Relaxed structures: Ge5SiN8

Biaxial strain was applied to Ge5SiN8 in the (001) plane. Positive strain is tensile. The atoms and the rest of the lattice relaxed, so that the only stress is the imposed one.

Ge5SiN8 (I-4), -0.5% biaxial strain in the (001) plane, relaxed in PBEsol (GPAW):
{"group": "I-4", "cell": {"a": 6.765, "c": 6.78}, "sites": [["Ge", "2c", 0, 0.5, 0.25], ["Ge", "8g", 0.1291, 0.7503, 0.8722], ["N", "8g", 0.0225, 0.2763, 0.0969], ["N", "8g", 0.0233, 0.2145, 0.6451], ["Si", "2b", 0, 0, 0.5]]}

Ge5SiN8 (I-4), +0.5% biaxial strain in the (001) plane, relaxed in PBEsol (GPAW):
{"group": "I-4", "cell": {"a": 6.833, "c": 6.701}, "sites": [["Ge", "2c", 0, 0.5, 0.25], ["Ge", "8g", 0.1306, 0.7502, 0.8721], ["N", "8g", 0.0245, 0.2774, 0.0964], ["N", "8g", 0.025, 0.2136, 0.6453], ["Si", "2b", 0, 0, 0.5]]}

Ge5SiN8 (I-4), +1% biaxial strain in the (001) plane, relaxed in PBEsol (GPAW):
{"group": "I-4", "cell": {"a": 6.867, "c": 6.663}, "sites": [["Ge", "2c", 0, 0.5, 0.25], ["Ge", "8g", 0.1312, 0.7502, 0.8721], ["N", "8g", 0.0254, 0.2779, 0.0962], ["N", "8g", 0.0258, 0.2132, 0.6453], ["Si", "2b", 0, 0, 0.5]]}

Ge5SiN8 (I-4), +1% biaxial strain in the (001) plane, other dimensions held, relaxed in PBEsol (GPAW):
{"group": "I-4", "cell": {"a": 6.867, "c": 6.739}, "sites": [["Ge", "2c", 0, 0.5, 0.25], ["Ge", "8g", 0.1304, 0.7503, 0.8722], ["N", "8g", 0.026, 0.2788, 0.095], ["N", "8g", 0.0263, 0.2123, 0.6466], ["Si", "2b", 0, 0, 0.5]]}
